Relaxed structures: Ca3AsSb

In Ca3AsSb, every Ca atom was replaced by Zn, Sr, Cd or Ba. Each began in the structure of Ca3AsSb, and the atoms and the lattice relaxed within its symmetry.

Cd3AsSb (Pm-3m), unstable to distortion according to a learned potential, relaxed in PBEsol (VASP):
{"group": "Pm-3m", "cell": {"a": 5.134}, "sites": [["As", "1b", 0.5, 0.5, 0.5], ["Cd", "3c", 0, 0.5, 0.5], ["Sb", "1a", 0, 0, 0]]}

Ba3AsSb (Pm-3m), unstable to distortion according to a learned potential, relaxed in PBEsol (VASP):
{"group": "Pm-3m", "cell": {"a": 6.12}, "sites": [["As", "1b", 0.5, 0.5, 0.5], ["Ba", "3c", 0, 0.5, 0.5], ["Sb", "1a", 0, 0, 0]]}

Sr3AsSb (Pm-3m), held on the lattice of Ca3AsSb, relaxed in PBEsol (VASP):
{"group": "Pm-3m", "cell": {"a": 5.424}, "sites": [["As", "1b", 0.5, 0.5, 0.5], ["Sb", "1a", 0, 0, 0], ["Sr", "3c", 0, 0.5, 0.5]]}
